Crystal record: HfTi5Ga6 (Immm)

The starting structure is a calculated one from the Alexandria database (agm003675243).

How was it computed?
The geometry is from r2SCAN (our DFT code, 500 eV cutoff) under symmetry constraints. Single-point runs followed with the hybrid HSE06 (our DFT code). Values from PBEsol (our DFT code) and the machine-learned potential SevenNet-0 follow a separate relaxation.

Computing times, on virtual CPUs of a shared AMD EPYC server
Method | k-points | One run
r2SCAN (our DFT code) | 9×9×9 | 92 s on 2 CPUs
r2SCAN (VASP) | 9×9×9 | not given
PBEsol (our DFT code) | 9×9×9 | 1.9 min on 1 CPU
HSE06 (our DFT code) | 9×9×9 | 95 s on 16 CPUs
HISS (our DFT code) | 9×9×9 | 97 s on 16 CPUs
SevenNet-0 | n/a | under 1 s on 1 CPU
One run is the wall time to compute the 12-atom cell from scratch, at fixed geometry with those k-points, plus any analysis of its bands, orbitals and charges, which differs between methods.

HSE06 tends to make a metal's bands too wide and its moments too large, so a GGA is often nearer to measurement. The density of states is a broadened average over interpolated bands, and can be 20% or more from the value at the Fermi level itself.

What does the calculation predict?
Property | r2SCAN | HSE06 | PBEsol | SevenNet-0
Formation energy (eV/atom) | −0.513 | n/a | −0.508 | −0.524
Volume per atom (Å³) | 15.90 | n/a | 15.56 | 16.15
Bulk modulus (GPa) | n/a | n/a | 127 | 119
Density of states within 0.4 eV of E_F (states/eV per atom) | 0.64 | 0.47 | 0.72 | n/a
Shear modulus (GPa) | n/a | n/a | 73 | 19
Debye temperature from elasticity (K) | n/a | n/a | 416 | 218
Highest phonon at Γ (cm⁻¹) | n/a | n/a | 280 | 224

It has no band gap in r2SCAN, and the states at the Fermi level are mainly Ti d. It has none in HSE06 or HISS either.

What is known of its stability?
At 0 K, PBEsol finds no imaginary vibration at the zone centre.

Where are the atoms?
The crystal is orthorhombic (Immm). Its primitive cell in extended XYZ format, in Å:
12
Lattice="3.9946 0 0 -1.9973 3.9761 6.0054 1.9973 -3.9761 6.0054" pbc="T T T"
Ti 1.997 0 6.005
Ti 0 0 4.003
Ti 0 0 8.007
Ti 1.997 0 2.054
Ti 1.997 0 9.957
Ga 0 1.953 6.005
Ga 3.995 -1.953 6.005
Ga 1.997 -1.972 8.029
Ga 1.997 1.972 3.981
Ga 1.997 1.972 8.029
Ga 1.997 -1.972 3.981
Hf 0 0 0